Relaxed structures: CdS

One point defect at a time was put into CdS: S vacancy (site 1 of 2); Cd vacancy (site 1 of 2); Cd interstitial. The perfect cell has 32 atoms. Its lattice was held, and the atoms relaxed.

A neutral S vacancy (site 1 of 2) in CdS (P63mc), 32-atom cell, relaxed in r2SCAN (VASP):
{"group": "P3m1", "cell": {"a": 8.328, "c": 13.568}, "sites": [["Cd", "1a", 0, 0, 0.8009], ["Cd", "1b", "1/3", "2/3", 0.2447], ["Cd", "1c", "2/3", "1/3", 0.4962], ["Cd", "1c", "2/3", "1/3", 0], ["Cd", "3d", 0.0018, 0.5009, 0.7463], ["Cd", "3d", 0.1557, 0.3114, 0.988], ["Cd", "3d", 0.1655, 0.3309, 0.5061], ["Cd", "3d", 0.3304, 0.1652, 0.2486], ["S", "1b", "1/3", "2/3", 0.4379], ["S", "1c", "2/3", "1/3", 0.1883], ["S", "1c", "2/3", "1/3", 0.6844], ["S", "3d", 0.1587, 0.3174, 0.6961], ["S", "3d", 0.1649, 0.3298, 0.1786], ["S", "3d", 0.3306, 0.1653, 0.4369], ["S", "3d", 0.5002, 0.0005, 0.9361]]}

A neutral S vacancy (site 1 of 2) in CdS (P63mc), 32-atom cell, relaxed in PBEsol (VASP):
{"group": "P3m1", "cell": {"a": 8.254, "c": 13.454}, "sites": [["Cd", "1a", 0, 0, 0.0001], ["Cd", "1a", 0, 0, 0.4963], ["Cd", "1b", "1/3", "2/3", 0.8006], ["Cd", "1c", "2/3", "1/3", 0.2443], ["Cd", "3d", 0.0022, 0.5011, 0.5062], ["Cd", "3d", 0.0232, 0.5116, 0.9876], ["Cd", "3d", 0.1682, 0.3364, 0.2486], ["Cd", "3d", 0.335, 0.1675, 0.7466], ["S", "1a", 0, 0, 0.1883], ["S", "1a", 0, 0, 0.6845], ["S", "1c", "2/3", "1/3", 0.4378], ["S", "3d", 0.0036, 0.5018, 0.1783], ["S", "3d", 0.0164, 0.5082, 0.6963], ["S", "3d", 0.1681, 0.3361, 0.437], ["S", "3d", 0.3328, 0.1664, 0.9361]]}

A neutral S vacancy (site 1 of 2) in CdS (P63mc), 32-atom cell, relaxed in PBEsol+D3(BJ) (SIESTA):
{"group": "P3m1", "cell": {"a": 8.145, "c": 13.269}, "sites": [["Cd", "1a", 0, 0, 0.8045], ["Cd", "1b", "1/3", "2/3", 0.2405], ["Cd", "1c", "2/3", "1/3", 0.4961], ["Cd", "1c", "2/3", "1/3", 0.9993], ["Cd", "3d", 0.0015, 0.5007, 0.7485], ["Cd", "3d", 0.1475, 0.295, 0.9844], ["Cd", "3d", 0.1658, 0.3316, 0.5071], ["Cd", "3d", 0.3295, 0.1648, 0.2481], ["S", "1b", "1/3", "2/3", 0.4363], ["S", "1c", "2/3", "1/3", 0.1889], ["S", "1c", "2/3", "1/3", 0.6847], ["S", "3d", 0.0024, 0.5012, 0.9381], ["S", "3d", 0.1569, 0.3137, 0.6985], ["S", "3d", 0.164, 0.328, 0.1756], ["S", "3d", 0.3299, 0.1649, 0.437]]}

A neutral Cd vacancy (site 1 of 2) in CdS (P63mc), 32-atom cell, spin-polarized, relaxed in r2SCAN (VASP):
{"group": "P3m1", "cell": {"a": 8.328, "c": 13.568}, "sites": [["Cd", "1b", "1/3", "2/3", 0.2463], ["Cd", "1c", "2/3", "1/3", 0.0012], ["Cd", "1c", "2/3", "1/3", 0.4992], ["Cd", "3d", 0.1622, 0.3244, 0.9956], ["Cd", "3d", 0.1672, 0.3344, 0.5029], ["Cd", "3d", 0.3321, 0.166, 0.2503], ["Cd", "3d", 0.501, 0.002, 0.7525], ["S", "1a", 0, 0, 0.9272], ["S", "1b", "1/3", "2/3", 0.4355], ["S", "1c", "2/3", "1/3", 0.1897], ["S", "1c", "2/3", "1/3", 0.6877], ["S", "3d", 0.1659, 0.3317, 0.1853], ["S", "3d", 0.1706, 0.3413, 0.6894], ["S", "3d", 0.3319, 0.1659, 0.4385], ["S", "3d", 0.5001, 0.0001, 0.9398]]}

A neutral Cd vacancy (site 1 of 2) in CdS (P63mc), 32-atom cell, spin-polarized, relaxed in PBEsol (VASP) (doubtful):
{"group": "P3m1", "cell": {"a": 8.254, "c": 13.454}, "sites": [["Cd", "1b", "1/3", "2/3", 0.2497], ["Cd", "1c", "2/3", "1/3", 0.5017], ["Cd", "1c", "2/3", "1/3", 0.9967], ["Cd", "3d", 0.0076, 0.5038, 0.7473], ["Cd", "3d", 0.1609, 0.3217, 0.9957], ["Cd", "3d", 0.1668, 0.3336, 0.5069], ["Cd", "3d", 0.3329, 0.1664, 0.2503], ["S", "1a", 0, 0, 0.9249], ["S", "1b", "1/3", "2/3", 0.4386], ["S", "1c", "2/3", "1/3", 0.1867], ["S", "1c", "2/3", "1/3", 0.6898], ["S", "3d", 0.0017, 0.5008, 0.9373], ["S", "3d", 0.1618, 0.3237, 0.6918], ["S", "3d", 0.1665, 0.3331, 0.1859], ["S", "3d", 0.3321, 0.166, 0.4386]]}

A neutral Cd vacancy (site 1 of 2) in CdS (P63mc), 32-atom cell, spin-polarized, relaxed in PBEsol+D3(BJ) (SIESTA) (doubtful):
{"group": "P3m1", "cell": {"a": 8.145, "c": 13.269}, "sites": [["Cd", "1b", "1/3", "2/3", 0.2502], ["Cd", "1c", "2/3", "1/3", 0.5021], ["Cd", "1c", "2/3", "1/3", 0.9962], ["Cd", "3d", 0.0105, 0.5052, 0.746], ["Cd", "3d", 0.1585, 0.317, 0.9939], ["Cd", "3d", 0.1662, 0.3323, 0.5099], ["Cd", "3d", 0.3324, 0.1662, 0.2504], ["S", "1a", 0, 0, 0.9128], ["S", "1b", "1/3", "2/3", 0.4409], ["S", "1c", "2/3", "1/3", 0.1867], ["S", "1c", "2/3", "1/3", 0.6905], ["S", "3d", 0.0025, 0.5013, 0.9369], ["S", "3d", 0.1547, 0.3094, 0.6962], ["S", "3d", 0.1663, 0.3326, 0.1845], ["S", "3d", 0.3315, 0.1657, 0.439]]}

A neutral Cd interstitial in CdS (P63mc), 32-atom cell, relaxed in r2SCAN (VASP):
{"group": "P3m1", "cell": {"a": 8.328, "c": 13.568}, "sites": [["Cd", "1a", 0, 0, 0.354], ["Cd", "1a", 0, 0, 0.7476], ["Cd", "1b", "1/3", "2/3", 0.2412], ["Cd", "1c", "2/3", "1/3", 0.5232], ["Cd", "1c", "2/3", "1/3", 0.9935], ["Cd", "3d", 0.0063, 0.5032, 0.7513], ["Cd", "3d", 0.1666, 0.3331, 0.9956], ["Cd", "3d", 0.17, 0.3401, 0.5002], ["Cd", "3d", 0.339, 0.1695, 0.246], ["S", "1a", 0, 0, 0.9341], ["S", "1b", "1/3", "2/3", 0.4314], ["S", "1c", "2/3", "1/3", 0.1832], ["S", "1c", "2/3", "1/3", 0.7059], ["S", "3d", 0.0008, 0.5004, 0.9372], ["S", "3d", 0.167, 0.3341, 0.6868], ["S", "3d", 0.1686, 0.3372, 0.1809], ["S", "3d", 0.3503, 0.1752, 0.4452]]}

A neutral Cd interstitial in CdS (P63mc), 32-atom cell, relaxed in PBEsol (VASP):
{"group": "P3m1", "cell": {"a": 8.254, "c": 13.454}, "sites": [["Cd", "1a", 0, 0, 0.3547], ["Cd", "1a", 0, 0, 0.7486], ["Cd", "1b", "1/3", "2/3", 0.2428], ["Cd", "1c", "2/3", "1/3", 0.524], ["Cd", "1c", "2/3", "1/3", 0.9903], ["Cd", "3d", 0.0078, 0.5039, 0.751], ["Cd", "3d", 0.1664, 0.3328, 0.9971], ["Cd", "3d", 0.1695, 0.339, 0.4997], ["Cd", "3d", 0.3422, 0.1711, 0.2458], ["S", "1a", 0, 0, 0.9352], ["S", "1b", "1/3", "2/3", 0.4323], ["S", "1c", "2/3", "1/3", 0.1802], ["S", "1c", "2/3", "1/3", 0.7069], ["S", "3d", 0.0024, 0.5012, 0.9373], ["S", "3d", 0.1666, 0.3331, 0.6861], ["S", "3d", 0.1678, 0.3356, 0.1831], ["S", "3d", 0.3509, 0.1754, 0.4429]]}

A neutral Cd interstitial in CdS (P63mc), 32-atom cell, relaxed in PBEsol+D3(BJ) (SIESTA):
{"group": "P3m1", "cell": {"a": 8.145, "c": 13.269}, "sites": [["Cd", "1a", 0, 0, 0.3532], ["Cd", "1a", 0, 0, 0.7476], ["Cd", "1b", "1/3", "2/3", 0.2415], ["Cd", "1c", "2/3", "1/3", 0.5364], ["Cd", "1c", "2/3", "1/3", 0.9826], ["Cd", "3d", 0.0148, 0.5074, 0.7501], ["Cd", "3d", 0.1654, 0.3308, 0.9996], ["Cd", "3d", 0.1679, 0.3358, 0.4948], ["Cd", "3d", 0.3496, 0.1748, 0.2481], ["S", "1a", 0, 0, 0.9344], ["S", "1b", "1/3", "2/3", 0.4308], ["S", "1c", "2/3", "1/3", 0.1733], ["S", "1c", "2/3", "1/3", 0.719], ["S", "3d", 0.0067, 0.5034, 0.9371], ["S", "3d", 0.1658, 0.3315, 0.6824], ["S", "3d", 0.1662, 0.3323, 0.1859], ["S", "3d", 0.3606, 0.1803, 0.4437]]}
